Relaxed structures: Ta2RhC

In Ta2RhC, one Ta atom in 14 was replaced by V, Nb or Mo. All runs used one cell of 28 atoms, in which the atoms and the lattice relaxed.

Ta2RhC (R-3m), relaxed in r2SCAN:
{"group": "R-3m", "cell": {"a": 3.066, "c": 20.362}, "sites": [["C", "3b", 0, 0, 0.5], ["Rh", "3a", 0, 0, 0], ["Ta", "6c", 0, 0, 0.2283]]}

Ta2RhC (R-3m), relaxed in PBEsol:
{"group": "R-3m", "cell": {"a": 3.048, "c": 20.286}, "sites": [["C", "3b", 0, 0, 0.5], ["Rh", "3a", 0, 0, 0], ["Ta", "6c", 0, 0, 0.2283]]}

Ta2RhC (R-3m), relaxed in HSE06:
{"group": "R-3m", "cell": {"a": 3.065, "c": 20.231}, "sites": [["C", "3b", 0, 0, 0.5], ["Rh", "3a", 0, 0, 0], ["Ta", "6c", 0, 0, 0.2284]]}

Ta2RhC (R-3m), relaxed in HSE12:
{"group": "R-3m", "cell": {"a": 3.063, "c": 20.188}, "sites": [["C", "3b", 0, 0, 0.5], ["Rh", "3a", 0, 0, 0], ["Ta", "6c", 0, 0, 0.2285]]}

V substituting for Ta in Ta2RhC (R-3m), 1 in 14, relaxed in r2SCAN:
{"group": "R3", "cell": {"a": 8.075, "c": 20.312}, "sites": [["C", "3a", 0, 0, 0.5013], ["C", "9b", 0.0467, 0.8121, 0.1672], ["C", "9b", 0.1431, 0.4284, 0.5007], ["Rh", "3a", 0, 0, 0.0001], ["Rh", "9b", 0.048, 0.8108, 0.6668], ["Rh", "9b", 0.1503, 0.4378, 0.9992], ["Ta", "3a", 0, 0, 0.7726], ["Ta", "9b", 0.0466, 0.8085, 0.4386], ["Ta", "9b", 0.0496, 0.808, 0.8957], ["Ta", "9b", 0.1415, 0.4251, 0.2291], ["Ta", "9b", 0.1418, 0.4286, 0.7713], ["V", "3a", 0, 0, 0.2203]]}

V substituting for Ta in Ta2RhC (R-3m), 1 in 14, relaxed in PBEsol:
{"group": "R3", "cell": {"a": 8.028, "c": 20.235}, "sites": [["C", "3a", 0, 0, 0.5013], ["C", "9b", 0.0466, 0.8123, 0.1672], ["C", "9b", 0.1431, 0.4284, 0.5007], ["Rh", "3a", 0, 0, 0.0001], ["Rh", "9b", 0.0478, 0.8106, 0.6668], ["Rh", "9b", 0.151, 0.4388, 0.9991], ["Ta", "3a", 0, 0, 0.7726], ["Ta", "9b", 0.0465, 0.8084, 0.4388], ["Ta", "9b", 0.0497, 0.8081, 0.8956], ["Ta", "9b", 0.1414, 0.425, 0.2291], ["Ta", "9b", 0.1417, 0.4286, 0.7713], ["V", "3a", 0, 0, 0.2203]]}

V substituting for Ta in Ta2RhC (R-3m), 1 in 14, relaxed in HSE06:
{"group": "R3", "cell": {"a": 8.069, "c": 20.177}, "sites": [["C", "3a", 0, 0, 0.4986], ["C", "9b", 0.0482, 0.2384, 0.1659], ["C", "9b", 0.1461, 0.7132, 0.4995], ["Rh", "3a", 0, 0, 0], ["Rh", "9b", 0.0461, 0.2289, 0.6674], ["Rh", "9b", 0.145, 0.7154, 0.9999], ["Ta", "3a", 0, 0, 0.2275], ["Ta", "9b", 0.0464, 0.2382, 0.8955], ["Ta", "9b", 0.05, 0.2418, 0.4374], ["Ta", "9b", 0.1412, 0.7163, 0.7708], ["Ta", "9b", 0.1413, 0.7127, 0.2281], ["V", "3a", 0, 0, 0.7807]]}

V substituting for Ta in Ta2RhC (R-3m), 1 in 14, relaxed in HSE12:
{"group": "R3", "cell": {"a": 8.065, "c": 20.131}, "sites": [["C", "3a", 0, 0, 0.4986], ["C", "9b", 0.0483, 0.2384, 0.1659], ["C", "9b", 0.1462, 0.7132, 0.4995], ["Rh", "3a", 0, 0, 0], ["Rh", "9b", 0.0465, 0.2291, 0.6673], ["Rh", "9b", 0.1456, 0.716, 0.9999], ["Ta", "3a", 0, 0, 0.2275], ["Ta", "9b", 0.0464, 0.2383, 0.8956], ["Ta", "9b", 0.0501, 0.2419, 0.4372], ["Ta", "9b", 0.1411, 0.7126, 0.2282], ["Ta", "9b", 0.1412, 0.7163, 0.7707], ["V", "3a", 0, 0, 0.781]]}

Nb substituting for Ta in Ta2RhC (R-3m), 1 in 14, relaxed in r2SCAN:
{"group": "R3", "cell": {"a": 8.114, "c": 20.363}, "sites": [["C", "3a", 0, 0, 0.5001], ["C", "9b", 0.0474, 0.2381, 0.1666], ["C", "9b", 0.1419, 0.7145, 0.5003], ["Nb", "3a", 0, 0, 0.772], ["Rh", "3a", 0, 0, 0.9999], ["Rh", "9b", 0.0481, 0.2403, 0.6661], ["Rh", "9b", 0.1426, 0.7137, 0.0001], ["Ta", "3a", 0, 0, 0.2283], ["Ta", "9b", 0.0476, 0.2378, 0.8948], ["Ta", "9b", 0.0478, 0.2381, 0.4384], ["Ta", "9b", 0.1425, 0.7139, 0.7717], ["Ta", "9b", 0.1432, 0.7147, 0.2285]]}

Nb substituting for Ta in Ta2RhC (R-3m), 1 in 14, relaxed in PBEsol:
{"group": "R3", "cell": {"a": 8.067, "c": 20.284}, "sites": [["C", "3a", 0, 0, 0.5], ["C", "9b", 0.0474, 0.2381, 0.1666], ["C", "9b", 0.1421, 0.7144, 0.5002], ["Nb", "3a", 0, 0, 0.7722], ["Rh", "3a", 0, 0, 0.9999], ["Rh", "9b", 0.048, 0.2398, 0.6662], ["Rh", "9b", 0.1428, 0.7139, 0.0001], ["Ta", "3a", 0, 0, 0.2282], ["Ta", "9b", 0.0476, 0.2378, 0.8948], ["Ta", "9b", 0.0478, 0.2382, 0.4384], ["Ta", "9b", 0.1425, 0.714, 0.7717], ["Ta", "9b", 0.1432, 0.7146, 0.2284]]}

Nb substituting for Ta in Ta2RhC (R-3m), 1 in 14, relaxed in HSE06:
{"group": "R3", "cell": {"a": 8.108, "c": 20.23}, "sites": [["C", "3a", 0, 0, 0.5], ["C", "9b", 0.0475, 0.2381, 0.1666], ["C", "9b", 0.1421, 0.7144, 0.5002], ["Nb", "3a", 0, 0, 0.7724], ["Rh", "3a", 0, 0, 0.9999], ["Rh", "9b", 0.0478, 0.2395, 0.6662], ["Rh", "9b", 0.143, 0.714, 0], ["Ta", "3a", 0, 0, 0.2284], ["Ta", "9b", 0.0475, 0.2379, 0.895], ["Ta", "9b", 0.0479, 0.2383, 0.4383], ["Ta", "9b", 0.1425, 0.714, 0.7715], ["Ta", "9b", 0.1429, 0.7144, 0.2286]]}

Nb substituting for Ta in Ta2RhC (R-3m), 1 in 14, relaxed in HSE12:
{"group": "R3", "cell": {"a": 8.105, "c": 20.186}, "sites": [["C", "3a", 0, 0, 0.5], ["C", "9b", 0.0475, 0.2381, 0.1666], ["C", "9b", 0.1422, 0.7144, 0.5002], ["Nb", "3a", 0, 0, 0.7724], ["Rh", "3a", 0, 0, 0.9999], ["Rh", "9b", 0.0478, 0.2394, 0.6662], ["Rh", "9b", 0.1431, 0.7141, 0], ["Ta", "3a", 0, 0, 0.2284], ["Ta", "9b", 0.0475, 0.2379, 0.8951], ["Ta", "9b", 0.0479, 0.2383, 0.4382], ["Ta", "9b", 0.1425, 0.714, 0.7715], ["Ta", "9b", 0.1429, 0.7143, 0.2287]]}

Mo substituting for Ta in Ta2RhC (R-3m), 1 in 14, relaxed in r2SCAN:
{"group": "R3", "cell": {"a": 8.097, "c": 20.348}, "sites": [["C", "3a", 0, 0, 0.5009], ["C", "9b", 0.0477, 0.8078, 0.1658], ["C", "9b", 0.1424, 0.4284, 0.5007], ["Mo", "3a", 0, 0, 0.2217], ["Rh", "3a", 0, 0, 0.0003], ["Rh", "9b", 0.0496, 0.8127, 0.6667], ["Rh", "9b", 0.1489, 0.4357, 0.0004], ["Ta", "3a", 0, 0, 0.7726], ["Ta", "9b", 0.0477, 0.8092, 0.4384], ["Ta", "9b", 0.0479, 0.8077, 0.8956], ["Ta", "9b", 0.1419, 0.426, 0.2289], ["Ta", "9b", 0.1422, 0.4287, 0.7717]]}

Mo substituting for Ta in Ta2RhC (R-3m), 1 in 14, relaxed in PBEsol:
{"group": "R3", "cell": {"a": 8.051, "c": 20.267}, "sites": [["C", "3a", 0, 0, 0.5009], ["C", "9b", 0.0475, 0.8083, 0.1659], ["C", "9b", 0.1425, 0.4284, 0.5007], ["Mo", "3a", 0, 0, 0.2219], ["Rh", "3a", 0, 0, 0.0001], ["Rh", "9b", 0.0494, 0.8122, 0.6668], ["Rh", "9b", 0.1494, 0.4364, 0.0002], ["Ta", "3a", 0, 0, 0.7726], ["Ta", "9b", 0.0478, 0.8093, 0.4386], ["Ta", "9b", 0.048, 0.8079, 0.8955], ["Ta", "9b", 0.1418, 0.4261, 0.2288], ["Ta", "9b", 0.1421, 0.4286, 0.7717]]}

Mo substituting for Ta in Ta2RhC (R-3m), 1 in 14, relaxed in HSE06:
{"group": "R3", "cell": {"a": 8.091, "c": 20.213}, "sites": [["C", "3a", 0, 0, 0.4991], ["C", "9b", 0.0476, 0.2384, 0.1659], ["C", "9b", 0.1411, 0.7144, 0.5009], ["Mo", "3a", 0, 0, 0.7792], ["Rh", "3a", 0, 0, 0.9996], ["Rh", "9b", 0.0469, 0.2306, 0.6662], ["Rh", "9b", 0.1472, 0.7173, 0], ["Ta", "3a", 0, 0, 0.2275], ["Ta", "9b", 0.0468, 0.238, 0.895], ["Ta", "9b", 0.0494, 0.2409, 0.4376], ["Ta", "9b", 0.1408, 0.7145, 0.7709], ["Ta", "9b", 0.1419, 0.7137, 0.2284]]}

Mo substituting for Ta in Ta2RhC (R-3m), 1 in 14, relaxed in HSE12:
{"group": "R3", "cell": {"a": 8.088, "c": 20.165}, "sites": [["C", "3a", 0, 0, 0.4991], ["C", "9b", 0.0477, 0.2386, 0.1659], ["C", "9b", 0.1409, 0.7144, 0.5009], ["Mo", "3a", 0, 0, 0.7796], ["Rh", "3a", 0, 0, 0.9995], ["Rh", "9b", 0.0471, 0.2307, 0.6662], ["Rh", "9b", 0.148, 0.7181, 0], ["Ta", "3a", 0, 0, 0.2275], ["Ta", "9b", 0.0468, 0.2379, 0.8951], ["Ta", "9b", 0.0496, 0.241, 0.4375], ["Ta", "9b", 0.1407, 0.7145, 0.7708], ["Ta", "9b", 0.1416, 0.7134, 0.2286]]}
